Relaxed structures: NbWMo2Se8

One point defect at a time was put into NbWMo2Se8: Se vacancy (site 2 of 8); W-on-Mo antisite (site 2 of 2). The perfect cell has 24 atoms. Its lattice was held, and the atoms relaxed.

A neutral Se vacancy (site 2 of 8) in NbWMo2Se8 (Cm), 24-atom cell, relaxed in r2SCAN+rVV10 (doubtful: the cells may differ in a second way, such as a distortion that only some of them made, so their differences needn't come from the stated change):
23
Lattice="-1.1876 -3.348 5.675 1.1876 -3.348 -5.675 12.0945 1.674 5.4932" pbc="T T T"
Se 2.359 -3.329 -3.478
Nb 3.562 -3.408 -1.194
Se 1.667 -5.02 -0.627
Se 1.745 -1.674 -0.6
Se 8.313 -3.349 -0.216
Se 4.99 -1.673 0.086
W 9.718 -1.675 1.098
Mo 2.986 -5.021 1.542
Mo 2.965 -1.674 1.625
Se 1.171 -3.366 2.197
Se 7.711 -5.023 2.587
Se 4.392 -3.364 2.867
Se 4.393 0.016 2.867
Se 10.935 -1.674 3.275
Mo 9.124 -3.31 3.846
Mo 9.125 -0.039 3.847
Nb 2.373 -3.287 4.481
Se 7.126 -3.348 5.459
Se 3.887 -1.674 5.765
Se 10.327 -3.375 6.089
Se 10.328 0.026 6.09
W 8.531 -1.675 6.736
Se 9.722 -1.675 8.981

A neutral Se vacancy (site 2 of 8) in NbWMo2Se8 (Cm), 24-atom cell, relaxed in rVV10:
23
Lattice="-1.2051 -3.3966 5.758 1.2051 -3.3966 -5.758 12.1337 1.6983 5.5445" pbc="T T T"
Se 2.352 -3.394 -3.532
Nb 3.585 -3.396 -1.223
Se 1.703 -5.093 -0.627
Se 1.703 -1.698 -0.627
Se 8.321 -3.399 -0.248
Se 5.07 -1.697 0.086
W 9.748 -1.7 1.098
Mo 2.987 -5.093 1.606
Mo 2.983 -1.697 1.607
Se 1.145 -3.397 2.225
Se 7.708 -5.096 2.599
Se 4.434 -3.394 2.909
Se 4.434 0 2.908
Se 11.001 -1.7 3.302
Mo 9.15 -3.353 3.873
Mo 9.15 -0.046 3.873
Nb 2.378 -3.394 4.533
Se 7.116 -3.397 5.51
Se 3.868 -1.697 5.842
Se 10.374 -3.425 6.154
Se 10.375 0.025 6.154
W 8.547 -1.7 6.81
Se 9.761 -1.7 9.088

A neutral W-on-Mo antisite (site 2 of 2) in NbWMo2Se8 (Cm), 24-atom cell, relaxed in r2SCAN+rVV10:
24
Lattice="-1.1876 -3.348 5.675 1.1876 -3.348 -5.675 12.0945 1.674 5.4932" pbc="T T T"
Se 2.361 -3.348 -3.478
Nb 3.561 -3.349 -1.193
Se 1.707 -5.023 -0.612
Se 1.708 -1.675 -0.611
Se 8.299 -3.347 -0.234
Se 5.026 -1.675 0.084
W 9.713 -1.68 1.05
Mo 2.981 -5.023 1.578
Mo 2.981 -1.674 1.579
Se 1.173 -3.349 2.197
Se 7.706 -5.02 2.6
Se 7.706 -1.675 2.6
Se 4.389 -3.349 2.869
Se 4.389 0 2.869
Se 10.93 -1.675 3.275
W 9.121 -3.347 3.877
Mo 9.12 0.001 3.884
Nb 2.374 -3.348 4.482
Se 7.116 -3.347 5.44
Se 3.839 -1.675 5.759
Se 10.331 -3.347 6.112
Se 10.335 0.001 6.115
W 8.525 -1.667 6.725
Se 9.742 -1.672 8.95

A neutral W-on-Mo antisite (site 2 of 2) in NbWMo2Se8 (Cm), 24-atom cell, relaxed in rVV10:
24
Lattice="-1.2051 -3.3966 5.758 1.2051 -3.3966 -5.758 12.1337 1.6983 5.5445" pbc="T T T"
Se 2.351 -3.396 -3.538
Nb 3.581 -3.396 -1.228
Se 1.699 -5.095 -0.627
Se 1.7 -1.698 -0.627
Se 8.311 -3.397 -0.262
Se 5.065 -1.698 0.077
W 9.751 -1.705 1.044
Mo 2.988 -5.094 1.605
Mo 2.988 -1.698 1.605
Se 1.146 -3.396 2.22
Se 7.709 -5.095 2.615
Se 7.709 -1.7 2.615
Se 4.43 -3.396 2.907
Se 4.429 0.001 2.907
Se 10.992 -1.7 3.303
W 9.151 -3.397 3.911
Mo 9.15 -0.001 3.919
Nb 2.377 -3.396 4.53
Se 7.11 -3.397 5.495
Se 3.86 -1.698 5.836
Se 10.385 -3.397 6.181
Se 10.389 -0.001 6.183
W 8.546 -1.692 6.802
Se 9.787 -1.698 9.061
